Tetragonal Ta5W2Ru7 from first principles

Ta5W2Ru7 was built from Ta5Nb2Ru7 (P4/mmm; itself made from TaRu by substitution) by replacing Nb by W.

The geometry is from PBEsol (VASP, 450 eV cutoff) under symmetry constraints. Values from the machine-learned potential PET-OMat-S follow a separate relaxation.

Computing times, on virtual CPUs of a shared server
Method | k-points | One run
PBEsol (VASP) | 10×10×1 | 5.4 min on 4 CPUs
r2SCAN (VASP) | 10×10×1 | 18 min on 6 CPUs
PET-OMat-S | n/a | under 1 s on 1 CPU
One run is the wall time to compute the 14-atom cell from scratch, at fixed geometry with those k-points, plus any analysis of its bands, orbitals and charges, which differs between methods.

A machine-learned potential finds that this structure, once disturbed, distorts and gains at least 40 meV per atom. The density of states is a broadened average over interpolated bands, and can be 20% or more from the value at the Fermi level itself.

{"space_group": "P4/mmm (No. 123)", "abc_angstrom": [2.953, 2.953, 24.5], "angles": [90, 90, 90], "sites": [["W", "2h", 0.5, 0.5, 0.2857], ["Ru", "2g", 0, 0, 0.3565], ["Ru", "2g", 0, 0, 0.2159], ["Ru", "2g", 0, 0, 0.0687], ["Ru", "1b", 0, 0, 0.5], ["Ta", "2h", 0.5, 0.5, 0.1419], ["Ta", "1c", 0.5, 0.5, 0], ["Ta", "2h", 0.5, 0.5, 0.4291]]}

Property | Method and value
Formation energy (eV/atom) | PBEsol gives −0.139, PET-OMat-S gives −0.148
Volume per atom (Å³) | PBEsol gives 15.26, PET-OMat-S gives 15.75
Bulk modulus (GPa) | PET-OMat-S gives 251
Density of states within 0.4 eV of E_F (states/eV per atom) | PBEsol gives 0.93

It has no band gap in PBEsol, and the states at the Fermi level are mainly Ru d and Ta d.

At 0 K, PET-OMat-S finds it unstable, with imaginary vibration in a supercell of 56 atoms (down to 89i cm⁻¹).